Relaxed structures: HfZr3O8

One point defect at a time was put into HfZr3O8: O vacancy (site 3 of 3); Zr vacancy (site 1 of 2); Hf interstitial. The perfect cell has 36 atoms. Its lattice was held, and the atoms relaxed.

HfZr3O8 (C222), relaxed in HSE06:
{"group": "C222", "cell": {"a": 5.654, "b": 10.649, "c": 5.654}, "sites": [["Hf", "2c", 0, 0.5, 0.5], ["O", "4g", 0, 0.201, 0], ["O", "4h", 0, 0.2999, 0.5], ["O", "8l", 0.2497, 0.4515, 0.7495], ["Zr", "2a", 0, 0, 0], ["Zr", "4k", 0.25, 0.25, 0.7499]]}

A neutral O vacancy (site 3 of 3) in HfZr3O8 (C222), 36-atom cell, relaxed in HSE06:
35
Lattice="5.654 0 -5.6541 -2.827 -5.3246 -5.6541 -2.827 5.3246 -5.6541" pbc="T T T"
Zr 0.001 0 -16.957
O -1.392 -0.511 -12.759
O 1.448 0.521 -12.697
Zr 1.411 2.668 -12.729
O 0.005 -2.138 -11.308
Zr -0.001 0 -11.314
O -0.036 2.142 -11.336
O 2.822 3.187 -11.308
O 1.379 -4.804 -9.92
Zr 1.416 -2.657 -9.887
O -4.262 -0.511 -9.858
O 1.405 -0.511 -9.884
O -1.439 0.503 -9.911
Zr -1.424 2.648 -9.9
O 0.019 -3.197 -8.454
O -2.821 -2.125 -8.471
O 2.827 -2.125 -8.481
Hf -2.82 -0.016 -8.47
Hf 2.827 0.008 -8.481
O -2.846 2.128 -8.508
O 2.827 2.137 -8.481
O -0.006 3.199 -8.491
Hf -0.007 5.309 -8.493
O -1.388 -4.822 -7.052
Zr -1.403 -2.677 -7.062
O -1.38 -0.555 -7.053
O 4.249 -0.511 -7.079
O 1.418 0.532 -7.065
Zr 1.412 2.67 -7.07
Zr 0 0.007 -5.654
O 0 2.183 -5.654
O -2.791 -3.183 -5.627
O 1.38 -0.555 -4.255
O -1.418 0.532 -4.243
Zr -1.412 2.67 -4.238

A neutral O vacancy (site 3 of 3) in HfZr3O8 (C222), 36-atom cell, relaxed in PBEsol:
35
Lattice="5.65 0 -5.6501 -2.825 -5.3096 -5.6501 -2.825 5.3096 -5.6501" pbc="T T T"
Zr 0.001 0.001 -16.943
O -1.383 -0.503 -12.761
O 1.458 0.513 -12.68
Zr 1.41 2.661 -12.723
O 0.004 -2.137 -11.298
Zr -0.001 0.001 -11.307
O -0.047 2.142 -11.338
O 2.821 3.173 -11.302
O 1.367 -4.796 -9.92
Zr 1.415 -2.649 -9.878
O 1.402 -0.501 -9.873
O -1.445 0.492 -9.907
Zr -1.421 2.637 -9.889
O -4.267 -0.503 -9.84
O -2.816 -2.125 -8.466
O 2.825 -2.121 -8.475
Hf -2.816 -0.018 -8.461
Hf 2.825 0.009 -8.475
O -2.855 2.124 -8.514
O 2.825 2.134 -8.475
O -0.009 3.184 -8.484
Hf -0.009 5.291 -8.489
O 0.03 -3.185 -8.436
Zr -1.404 -2.672 -7.061
O -1.377 -0.546 -7.052
O 4.248 -0.501 -7.078
O 1.42 0.523 -7.059
Zr 1.412 2.663 -7.065
O -1.38 -4.818 -7.043
Zr 0 0.007 -5.65
O 0 2.184 -5.65
O -2.778 -3.167 -5.613
O 1.377 -0.546 -4.248
O -1.42 0.523 -4.241
Zr -1.412 2.663 -4.236

A neutral O vacancy (site 3 of 3) in HfZr3O8 (C222), 36-atom cell, relaxed in r2SCAN:
35
Lattice="5.6688 0 -5.669 -2.8344 -5.3289 -5.669 -2.8344 5.3289 -5.669" pbc="T T T"
Zr 0.001 0 -17.001
O -1.393 -0.503 -12.8
Zr 1.415 2.669 -12.765
O 1.459 0.513 -12.728
O -0.041 2.149 -11.371
O 0.005 -2.145 -11.338
Zr -0.001 0 -11.344
O 2.829 3.184 -11.338
O 1.375 -4.816 -9.948
Zr 1.419 -2.659 -9.911
O -4.276 -0.503 -9.876
O 1.409 -0.502 -9.904
O -1.449 0.493 -9.937
Zr -1.429 2.65 -9.926
O 0.024 -3.199 -8.472
O -2.828 -2.129 -8.493
O 2.834 -2.127 -8.503
Hf -2.827 -0.017 -8.491
Hf 2.834 0.009 -8.503
O -2.858 2.13 -8.535
O 2.834 2.139 -8.503
O -0.007 3.2 -8.514
Hf -0.007 5.311 -8.516
O -1.385 -4.836 -7.069
Zr -1.405 -2.679 -7.081
O -1.384 -0.546 -7.077
O 4.26 -0.502 -7.103
O 1.425 0.523 -7.084
Zr 1.416 2.673 -7.09
Zr 0 0.006 -5.669
O 0 2.192 -5.669
O -2.793 -3.18 -5.636
O 1.384 -0.546 -4.26
O -1.425 0.523 -4.254
Zr -1.416 2.673 -4.248

A neutral Zr vacancy (site 1 of 2) in HfZr3O8 (C222), 36-atom cell, spin-polarized, relaxed in HSE06:
35
Lattice="5.654 0 -5.6541 -2.827 -5.3246 -5.6541 -2.827 5.3246 -5.6541" pbc="T T T"
Hf -2.81 0.035 -14.088
O -1.419 -0.509 -12.685
O 1.419 0.177 -12.727
Zr 0.098 -0.073 -11.361
O -0.046 -2.189 -11.3
O -0.009 1.999 -11.114
Zr 1.349 -2.736 -9.951
O -4.243 -0.627 -9.957
O 1.436 -4.822 -9.851
O -1.42 0.652 -9.889
Zr -1.419 2.818 -9.886
O 1.424 -0.621 -9.827
O -2.807 1.974 -8.66
O -0.009 -3.19 -8.476
O -2.774 -2.192 -8.489
O 2.698 -2.015 -8.543
Hf -2.901 -0.086 -8.456
O 2.816 2.167 -8.477
Hf 2.873 0.05 -8.413
O -0.048 3.253 -8.436
O -1.408 -0.517 -7.113
O 4.234 -0.255 -7.068
O 1.372 0.552 -7.104
Zr 1.381 2.675 -7.087
O -1.373 -4.778 -7.037
Zr -1.382 -2.659 -7.041
O -2.821 -3.157 -5.658
O 0.043 -2.081 -5.688
Zr -0.021 0.035 -5.704
Zr 5.591 0.037 -5.735
O 0.014 2.142 -5.651
O -2.7 3.283 -5.603
O -1.446 0.504 -4.28
O 1.413 -0.425 -4.235
Zr -1.348 2.591 -4.18

A neutral Zr vacancy (site 1 of 2) in HfZr3O8 (C222), 36-atom cell, spin-polarized, relaxed in PBEsol:
35
Lattice="5.65 0 -5.6501 -2.825 -5.3096 -5.6501 -2.825 5.3096 -5.6501" pbc="T T T"
O 1.255 0.231 -12.896
O -1.482 -0.462 -12.631
Zr 0.07 0.031 -11.367
O 2.821 -3.158 -11.3
O -0.032 -2.144 -11.309
O 0.218 2.004 -11.012
O -1.631 0.538 -10.025
Zr -1.269 2.749 -9.988
Zr 1.334 -2.717 -9.948
O -4.23 -0.573 -9.943
O 1.403 -0.547 -9.858
O 1.448 -4.808 -9.816
O 2.641 -1.968 -8.576
O -0.045 -3.178 -8.49
O -2.773 -2.181 -8.475
O -2.455 1.917 -8.537
Hf -0.005 -5.278 -8.437
Hf -2.882 -0.087 -8.413
Hf 2.83 0.047 -8.402
O 2.821 2.174 -8.434
O -0.003 3.255 -8.438
O -1.43 -4.792 -7.066
O 1.299 0.552 -7.137
Zr 1.373 2.682 -7.052
Zr -1.389 -2.672 -7.021
O -1.462 -0.526 -7.029
O 4.132 -0.288 -7.002
O 0.078 -2.116 -5.707
Zr -0.007 0.013 -5.665
Zr 5.555 0.006 -5.733
O 0.045 2.126 -5.593
O -2.645 3.285 -5.582
O 1.457 -0.449 -4.278
O -1.443 0.488 -4.242
Zr -1.363 2.571 -4.163

A neutral Zr vacancy (site 1 of 2) in HfZr3O8 (C222), 36-atom cell, spin-polarized, relaxed in r2SCAN:
35
Lattice="5.6688 0 -5.669 -2.8344 -5.3289 -5.669 -2.8344 5.3289 -5.669" pbc="T T T"
Hf -2.819 0.034 -14.124
O 1.424 0.196 -12.771
O -1.42 -0.494 -12.725
Zr 0.096 -0.055 -11.395
O -0.039 -2.187 -11.332
O 0.024 2.004 -11.103
Zr 1.359 -2.738 -9.972
O -4.247 -0.608 -9.979
O 1.438 -4.837 -9.875
O 1.423 -0.603 -9.856
O -1.433 0.615 -9.926
Zr -1.42 2.818 -9.912
O -2.808 1.972 -8.684
O 2.699 -2.011 -8.562
O -0.016 -3.194 -8.504
O -2.79 -2.191 -8.507
Hf -2.905 -0.076 -8.477
O 2.821 2.171 -8.499
Hf 2.874 0.041 -8.439
O -0.059 3.256 -8.44
O -1.38 -4.794 -7.061
Zr -1.39 -2.664 -7.063
O -1.416 -0.508 -7.134
O 4.235 -0.262 -7.09
O 1.373 0.545 -7.129
Zr 1.387 2.679 -7.102
Zr 5.604 0.02 -5.751
O -2.827 -3.16 -5.671
O 0.049 -2.091 -5.713
Zr -0.021 0.034 -5.72
O 0.026 2.146 -5.653
O -2.698 3.281 -5.63
O -1.457 0.497 -4.291
O 1.421 -0.423 -4.248
Zr -1.361 2.595 -4.194
